Relaxed structures: Cd

Biaxial strain was applied to pure Cd in the (0001) plane. Positive strain is tensile. The atoms and the rest of the lattice relaxed, so that the only stress is the imposed one.

Cd (P63/mmc), relaxed in AM05 (VASP):
{"group": "P6_3/mmc", "cell": {"a": 2.946, "c": 5.638}, "sites": [["Cd", "2c", "1/3", "2/3", 0.25]]}

Cd (P63/mmc), -1.5% biaxial strain in the (0001) plane, relaxed in PBEsol (GPAW) (doubtful: the k-mesh, or the interpolation on it, may be too coarse):
{"group": "P6_3/mmc", "cell": {"a": 2.882, "c": 5.66}, "sites": [["Cd", "2c", "1/3", "2/3", 0.25]]}

Cd (P63/mmc), -3% biaxial strain in the (0001) plane, relaxed in PBEsol (GPAW) (doubtful: the k-mesh, or the interpolation on it, may be too coarse):
{"group": "P6_3/mmc", "cell": {"a": 2.838, "c": 5.696}, "sites": [["Cd", "2c", "1/3", "2/3", 0.25]]}

Cd (P63/mmc), -4.5% biaxial strain in the (0001) plane, relaxed in PBEsol (GPAW) (doubtful):
{"group": "P6_3/mmc", "cell": {"a": 2.795, "c": 5.845}, "sites": [["Cd", "2c", "1/3", "2/3", 0.25]]}

Cd (P63/mmc), -4.5% biaxial strain in the (0001) plane, relaxed in AM05 (VASP):
{"group": "P6_3/mmc", "cell": {"a": 2.813, "c": 5.785}, "sites": [["Cd", "2c", "1/3", "2/3", 0.25]]}

Cd (P63/mmc), -4.5% biaxial strain in the (0001) plane, relaxed in r2SCAN (VASP):
{"group": "P6_3/mmc", "cell": {"a": 2.83, "c": 6.143}, "sites": [["Cd", "2c", "1/3", "2/3", 0.25]]}

Cd (P63/mmc), -4.5% biaxial strain in the (0001) plane, other dimensions held, relaxed in PBEsol (GPAW):
{"group": "P6_3/mmc", "cell": {"a": 2.795, "c": 5.629}, "sites": [["Cd", "2c", "1/3", "2/3", 0.25]]}
